Relaxed structures: Al2Ir

One point defect at a time was put into Al2Ir: Ir-on-Al antisite; Ir vacancy; H interstitial. The perfect cell has 24 atoms. Its lattice was held, and the atoms relaxed.

A neutral Ir-on-Al antisite in Al2Ir (P4/mmm), 24-atom cell, relaxed in PBE:
{"group": "Imm2", "cell": {"a": 8.573, "b": 11.265, "c": 8.573}, "sites": [["Al", "2a", 0, 0, 0.2608], ["Al", "2a", 0, 0, 0.7414], ["Al", "2b", 0, 0.5, 0.7528], ["Al", "4c", 0.2184, 0.5, 0.0023], ["Al", "4c", 0.2463, 0.5, 0.4999], ["Al", "4d", 0, 0.2524, 0.7591], ["Al", "4d", 0, 0.2662, 0.2466], ["Al", "8e", 0.2398, 0.2493, 0.5014], ["Ir", "2b", 0, 0.5, 0.1906], ["Ir", "8e", 0.2385, 0.126, 0.7558], ["Ir", "8e", 0.2474, 0.1251, 0.2497]]}

A neutral Ir vacancy in Al2Ir (P4/mmm), 24-atom cell, relaxed in PBE:
{"group": "I4/mmm", "cell": {"a": 8.573, "c": 11.265}, "sites": [["Al", "16n", 0, 0.2485, 0.1248], ["Al", "16n", 0, 0.2494, 0.3741], ["Ir", "2b", 0, 0, 0.5], ["Ir", "4c", 0, 0.5, 0], ["Ir", "4d", 0, 0.5, 0.25], ["Ir", "4e", 0, 0, 0.2417]]}

A neutral H interstitial in Al2Ir (P4/mmm), 24-atom cell, relaxed in PBE:
{"group": "I4/mmm", "cell": {"a": 8.573, "c": 11.265}, "sites": [["Al", "8i", 0, 0.2531, 0], ["Al", "8j", 0, 0.2299, 0.5], ["Al", "16n", 0, 0.2514, 0.2505], ["H", "2b", 0, 0, 0.5], ["Ir", "16m", 0.249, 0.249, 0.1249]]}
